Relaxed structures: InGa4NAs4

In InGa4NAs4, every Ga atom was replaced by B or Al. Each began in the structure of InGa4NAs4, and the atoms and the lattice relaxed within its symmetry.

InGa4NAs4 (R3m), relaxed in LDA (VASP):
{"group": "R3m", "cell": {"a": 3.877, "c": 47.421}, "sites": [["As", "3a", 0, 0, 0.1458], ["As", "3a", 0, 0, 0.3529], ["As", "3a", 0, 0, 0.5481], ["As", "3a", 0, 0, 0.9505], ["Ga", "3a", 0, 0, 0.0016], ["Ga", "3a", 0, 0, 0.1968], ["Ga", "3a", 0, 0, 0.5992], ["Ga", "3a", 0, 0, 0.7939], ["In", "3a", 0, 0, 0.4081], ["N", "3a", 0, 0, 0.7532]]}

InB4NAs4 (R3m), relaxed in PBEsol (our DFT code):
{"group": "R3m", "cell": {"a": 3.4, "c": 42.049}, "sites": [["As", "3a", 0, 0, 0.1496], ["As", "3a", 0, 0, 0.3454], ["As", "3a", 0, 0, 0.5481], ["As", "3a", 0, 0, 0.9467], ["B", "3a", 0, 0, 0.1986], ["B", "3a", 0, 0, 0.5973], ["B", "3a", 0, 0, 0.7983], ["B", "3a", 0, 0, 0.9959], ["In", "3a", 0, 0, 0.4084], ["N", "3a", 0, 0, 0.7617]]}

InB4NAs4 (R3m), relaxed in LDA (VASP):
{"group": "R3m", "cell": {"a": 3.383, "c": 41.825}, "sites": [["As", "3a", 0, 0, 0.0533], ["As", "3a", 0, 0, 0.4519], ["As", "3a", 0, 0, 0.6544], ["As", "3a", 0, 0, 0.8505], ["B", "3a", 0, 0, 0.0039], ["B", "3a", 0, 0, 0.2019], ["B", "3a", 0, 0, 0.4027], ["B", "3a", 0, 0, 0.8014], ["In", "3a", 0, 0, 0.5916], ["N", "3a", 0, 0, 0.2384]]}

InAl4NAs4 (R3m), relaxed in r2SCAN (our DFT code):
{"group": "R3m", "cell": {"a": 3.925, "c": 47.718}, "sites": [["Al", "3a", 0, 0, 0.2068], ["Al", "3a", 0, 0, 0.4008], ["Al", "3a", 0, 0, 0.8036], ["Al", "3a", 0, 0, 0.998], ["As", "3a", 0, 0, 0.0494], ["As", "3a", 0, 0, 0.4521], ["As", "3a", 0, 0, 0.6468], ["As", "3a", 0, 0, 0.8548], ["In", "3a", 0, 0, 0.5917], ["N", "3a", 0, 0, 0.246]]}

InAl4NAs4 (R3m), relaxed in PBEsol (our DFT code):
{"group": "R3m", "cell": {"a": 3.919, "c": 47.737}, "sites": [["Al", "3a", 0, 0, 0.207], ["Al", "3a", 0, 0, 0.4008], ["Al", "3a", 0, 0, 0.8037], ["Al", "3a", 0, 0, 0.9979], ["As", "3a", 0, 0, 0.0492], ["As", "3a", 0, 0, 0.4521], ["As", "3a", 0, 0, 0.6466], ["As", "3a", 0, 0, 0.8549], ["In", "3a", 0, 0, 0.5916], ["N", "3a", 0, 0, 0.2462]]}

InAl4NAs4 (R3m), relaxed in LDA (VASP):
{"group": "R3m", "cell": {"a": 3.895, "c": 47.475}, "sites": [["Al", "3a", 0, 0, 0.2071], ["Al", "3a", 0, 0, 0.4008], ["Al", "3a", 0, 0, 0.8037], ["Al", "3a", 0, 0, 0.9978], ["As", "3a", 0, 0, 0.0492], ["As", "3a", 0, 0, 0.4521], ["As", "3a", 0, 0, 0.6465], ["As", "3a", 0, 0, 0.8549], ["In", "3a", 0, 0, 0.5917], ["N", "3a", 0, 0, 0.2463]]}

InAl4NAs4 (R3m), held on the lattice of InGa4NAs4, relaxed in r2SCAN (our DFT code):
{"group": "R3m", "cell": {"a": 3.918, "c": 47.844}, "sites": [["Al", "3a", 0, 0, 0.2069], ["Al", "3a", 0, 0, 0.4009], ["Al", "3a", 0, 0, 0.8036], ["Al", "3a", 0, 0, 0.998], ["As", "3a", 0, 0, 0.0493], ["As", "3a", 0, 0, 0.4521], ["As", "3a", 0, 0, 0.6468], ["As", "3a", 0, 0, 0.8548], ["In", "3a", 0, 0, 0.5917], ["N", "3a", 0, 0, 0.2459]]}

InAl4NAs4 (R3m), held on the lattice of InGa4NAs4, relaxed in PBEsol (our DFT code):
{"group": "R3m", "cell": {"a": 3.91, "c": 47.799}, "sites": [["Al", "3a", 0, 0, 0.2071], ["Al", "3a", 0, 0, 0.4008], ["Al", "3a", 0, 0, 0.8037], ["Al", "3a", 0, 0, 0.9979], ["As", "3a", 0, 0, 0.0492], ["As", "3a", 0, 0, 0.452], ["As", "3a", 0, 0, 0.6466], ["As", "3a", 0, 0, 0.8548], ["In", "3a", 0, 0, 0.5916], ["N", "3a", 0, 0, 0.2462]]}

InAl4NAs4 (R3m), held on the lattice of InGa4NAs4, relaxed in LDA (VASP):
{"group": "R3m", "cell": {"a": 3.878, "c": 47.423}, "sites": [["Al", "3a", 0, 0, 0.0022], ["Al", "3a", 0, 0, 0.1963], ["Al", "3a", 0, 0, 0.5992], ["Al", "3a", 0, 0, 0.7929], ["As", "3a", 0, 0, 0.1451], ["As", "3a", 0, 0, 0.3536], ["As", "3a", 0, 0, 0.548], ["As", "3a", 0, 0, 0.9509], ["In", "3a", 0, 0, 0.4083], ["N", "3a", 0, 0, 0.7537]]}
